Relaxed structures: In2GaAl2P5

One point defect at a time was put into In2GaAl2P5: Al-on-In antisite; Al interstitial. The perfect cell has 30 atoms. Its lattice was held, and the atoms relaxed.

In2GaAl2P5 (Cm), relaxed in PBEsol (VASP):
{"group": "Cm", "cell": {"a": 6.893, "b": 19.837, "c": 3.971, "beta": 125.18}, "sites": [["Al", "4b", 0.0005, 0.2007, 0.0005], ["Ga", "2a", 0.4987, 0.5, 0.9989], ["In", "4b", 0.0003, 0.3972, 0.0003], ["P", "2a", 0.2669, 0.5, 0.267], ["P", "4b", 0.2252, 0.1, 0.2251], ["P", "4b", 0.2662, 0.2934, 0.2662]]}

A neutral Al-on-In antisite in In2GaAl2P5 (Cm), 30-atom cell, relaxed in PBEsol (VASP):
30
Lattice="-3.9712 0 -5.6343 -7.9424 0 5.6343 -1.9856 9.9185 -2.8172" pbc="T T T"
In -7.937 7.893 -5.645
In -3.982 7.888 -5.625
P -5.943 4.093 -4.333
P -9.915 7.926 -4.075
P -5.969 7.952 -4.065
In -5.978 2.043 -2.818
Al -9.924 5.901 -2.818
Al -5.953 5.933 -2.823
Al -1.993 5.93 -2.811
P -11.915 5.829 -1.496
P -7.93 5.826 -1.482
P -3.981 5.809 -1.48
P -8.046 1.979 -1.352
P -3.971 1.987 -1.278
Ga -7.945 0.02 0.006
Ga -3.986 0.025 0.032
Al -11.896 3.966 -0.032
Al -7.943 3.952 -0.005
Al -3.987 3.963 0.024
In -7.939 7.918 -0.003
P -9.93 0.002 1.312
P -1.971 0.016 1.296
P -9.929 4.099 1.315
P -5.969 0.11 1.374
P -5.969 3.97 1.393
P -9.929 7.931 1.551
In -9.906 2.04 2.815
Al -5.958 2.023 2.819
P -7.838 1.983 4.28
Ga -7.925 0.017 5.612

A neutral Al interstitial in In2GaAl2P5 (Cm), 30-atom cell, relaxed in PBEsol (VASP):
31
Lattice="-3.9712 0 -5.6343 -7.9424 0 5.6343 -1.9856 9.9185 -2.8172" pbc="T T T"
In -7.842 7.74 -5.671
P -5.947 4.18 -4.36
P -5.934 7.929 -4.063
P -9.926 7.957 -4.107
In -5.856 2.179 -2.854
Al -9.966 5.928 -2.829
Al -5.953 5.949 -2.807
Al -7.919 0 -2.738
P -7.967 5.731 -1.583
P -3.962 5.739 -1.543
P -11.92 5.817 -1.51
P -7.94 1.962 -1.29
P -3.948 1.989 -1.246
Ga -11.891 0 0.005
Ga -3.971 0 -0.032
Al -11.907 3.992 -0.014
Al -7.981 3.99 -0.012
Al -3.967 3.969 0.01
In -8.029 7.702 -0.024
In -11.916 7.859 -0.009
Ga -7.955 0 0.171
P -5.981 4.187 1.234
P -9.935 4.102 1.307
P -9.971 0 1.355
P -5.875 0 1.421
P -1.996 0 1.36
P -9.946 7.928 1.566
In -9.93 2.06 2.808
In -6.043 2.217 2.793
Al -9.922 5.926 2.803
P -7.96 1.99 4.383
